Crystal record: HfPt3B (Pm-3m)

This crystal was modelled from HfRh3B (Pm-3m) by replacing Rh by Pt.

How was it computed?
We optimised the atoms and lattice with plane-wave r2SCAN in our DFT code, keeping the symmetry. We then ran RPA@r2SCAN (VASP) on the result. For comparison we relaxed it with the hybrid HSE06 (our DFT code) and the machine-learned potential MACE-MPA-0.

Computing times, on virtual CPUs of a shared AMD EPYC server
Method | k-points | One run
r2SCAN (our DFT code) | 9×9×9 | 26 s on 1 CPU
r2SCAN (GPAW) | 9×9×9 | not given
MS2 (VASP) | 9×9×9 | not given
mBEEF (VASP) | 9×9×9 | not given
HSE06 (our DFT code) | 9×9×9 | 32 s on 8 CPUs
RPA@r2SCAN (VASP) | n/a | not given
MACE-MPA-0 | n/a | under 1 s on 1 CPU
One run is the wall time to compute the 5-atom cell from scratch, at fixed geometry with those k-points, plus any analysis of its bands, orbitals and charges, which differs between methods. The RPA's time for a cell covers about twenty starts of its program, on the primitive cell and several k-meshes, which count as one run.

A machine-learned potential finds that this structure, once disturbed, distorts and gains at least 255 meV per atom. The RPA's numerical error is about 5 meV per atom in a crystal with a clear gap and 15 in one without, or at times three times that, so it doesn't resolve smaller differences. HSE06 tends to make a metal's bands too wide and its moments too large, so a GGA is often nearer to measurement. The density of states is a broadened average over interpolated bands, and can be 20% or more from the value at the Fermi level itself.

Where are the atoms?
data_HfPt3B
_symmetry_space_group_name_H-M 'Pm-3m'
_symmetry_Int_Tables_number 221
_cell_length_a 4.241
_cell_length_b 4.241
_cell_length_c 4.241
_cell_angle_alpha 90
_cell_angle_beta 90
_cell_angle_gamma 90
loop_
_atom_site_label
_atom_site_fract_x
_atom_site_fract_y
_atom_site_fract_z
B1 0.5 0.5 0.5
Pt1 0 0.5 0.5
Hf1 0 0 0

What is known of its stability?
At 0 K, r2SCAN finds it unstable, with imaginary vibration at the zone centre (down to 115i cm⁻¹).

What does the calculation predict?
Method | Formation energy (eV/atom) | Volume per atom (Å³) | Density of states at E_F (states/eV per atom) | Highest phonon at Γ (cm⁻¹)
r2SCAN | −0.454 | 15.26 | 0.73 | 482
HSE06 | −0.555 | 15.20 | 0.54 | 493
RPA@r2SCAN | −0.406 | n/a | n/a | n/a
MACE-MPA-0 | −0.454 | 15.58 | n/a | 503

It has no band gap in r2SCAN, and the states at the Fermi level are mainly Pt d and Hf d. It has none in HSE06 either.